Computed properties of HfZrO (P3m1)

The starting structure is a calculated one from the Alexandria database (agm001413141).

We optimised the atoms and lattice with plane-wave r2SCAN in VASP, keeping the symmetry. We then ran the hybrid HSE06 (VASP) on the result. For comparison we relaxed it with PBEsol (VASP) and the machine-learned potential SevenNet-0.

Computing times, on virtual CPUs of a shared Intel Xeon server
Method | k-points | One run
r2SCAN (VASP) | 14×14×8 | not given
r2SCAN (GPAW) | 14×14×8 | 1.8 min on 8 CPUs
PBEsol (VASP) | 14×14×8 | not given
r2SCAN (VASP, second run) | 14×14×8 | not given
HSE06 (VASP) | 14×14×8 | not given
SevenNet-0 | n/a | under 1 s on 1 CPU
One run is the wall time to compute the 3-atom cell from scratch, at fixed geometry with those k-points, plus any analysis of its bands, orbitals and charges, which differs between methods. HSE06 (VASP) takes its exact exchange from every second k-point along each axis.

The Fermi velocity is from interpolated bands, which at times puts it 10 to 20% too low. HSE06 tends to make a metal's bands too wide and its moments too large, so a GGA is often nearer to measurement. The density of states is a broadened average over interpolated bands, and can be 20% or more from the value at the Fermi level itself.

The crystal is trigonal (P3m1). Its primitive cell in extended XYZ format, in Å:
3
Lattice="3.2328 0 0 -1.6164 2.7997 0 0 0 5.1743" pbc="T T T"
O 1.616 0.933 3.87
Zr 0 1.866 2.46
Hf 0 0 0.011

Property | r2SCAN | HSE06 | PBEsol | SevenNet-0
Formation energy (eV/atom) | −1.941 | n/a | −1.863 | −1.824
Volume per atom (Å³) | 15.61 | n/a | 15.32 | 15.11
Bulk modulus (GPa) | n/a | n/a | 184 | 250
Density of states at E_F (states/eV per atom) | 0.24 | 0.20 | 0.29 | n/a
Shear modulus (GPa) | n/a | n/a | 100 | 54
Debye temperature from elasticity (K) | n/a | n/a | 415 | 310
Highest phonon at Γ (cm⁻¹) | n/a | n/a | 416 | 304
Mean Fermi velocity (10⁵ m/s) | 6.4 | 7.9 | 5.3 | n/a

It has no band gap in r2SCAN, and the states at the Fermi level are mainly Zr d and Hf d. It has none in HSE06 either.

At 0 K, PBEsol finds no imaginary vibration at the zone centre.